Computed properties of As2Sb2Te3 (R-3m)

This crystal was derived from Bi2Sb2Te3 (R-3m) by replacing Bi by As.

Our DFT code relaxed the cell in r2SCAN+rVV10, with our DFT code's soft PAW datasets, plane waves to 500 eV, Gaussian smearing of 0.1 eV. A copy was also relaxed with rVV10 (our DFT code).

Computing times, on virtual CPUs of a shared AMD EPYC server
Method | k-points | One run
r2SCAN+rVV10 (our DFT code) | 9×9×9 | 91 s on 1 CPU
rVV10 (our DFT code) | 9×9×9 | 60 s on 1 CPU
r2SCAN+rVV10 (VASP, second run) | 9×9×9 | not given
mBEEF (VASP) | 9×9×9 | not given
HSE06 (our DFT code) | 9×9×9 | 43 s on 16 CPUs
One run is the wall time to compute the 7-atom cell from scratch, at fixed geometry with those k-points, plus any analysis of its bands, orbitals and charges, which differs between methods.

The density of states is a broadened average over interpolated bands, and can be 20% or more from the value at the Fermi level itself.

The crystal is trigonal (R-3m). Its primitive cell in POSCAR format:
As2Sb2Te3
1.0
4.1409 0 0
-2.0704 -3.5861 0
0 2.3907 -13.4873
Sb Te As
2 3 2
Direct
0.7175 0.435 0.1524
0.2825 0.565 0.8476
0 0 0
0.5722 0.1444 0.7165
0.4278 0.8556 0.2835
0.8477 0.6955 0.5432
0.1523 0.3045 0.4568

Formation energy (eV/atom): r2SCAN+rVV10 gives −0.012, rVV10 gives −0.021
Volume per atom (Å³): r2SCAN+rVV10 gives 28.61, rVV10 gives 30.44
Bulk modulus (GPa): r2SCAN+rVV10 gives 42, rVV10 gives 41
Density of states at E_F (states/eV per atom): r2SCAN+rVV10 gives 0.12, rVV10 gives 0.11
Shear modulus (GPa): r2SCAN+rVV10 gives 26, rVV10 gives 23
Highest phonon at Γ (cm⁻¹): rVV10 gives 194

It has no band gap in r2SCAN+rVV10, and the states at the Fermi level are mainly As p and Sb p. It has none in HSE06 either. With 12×12×12 k-points in place of 9×9×9, r2SCAN+rVV10 gives a density of states at E_F of 0.08 states/eV per atom.

At 0 K, rVV10 finds no imaginary vibration at the zone centre.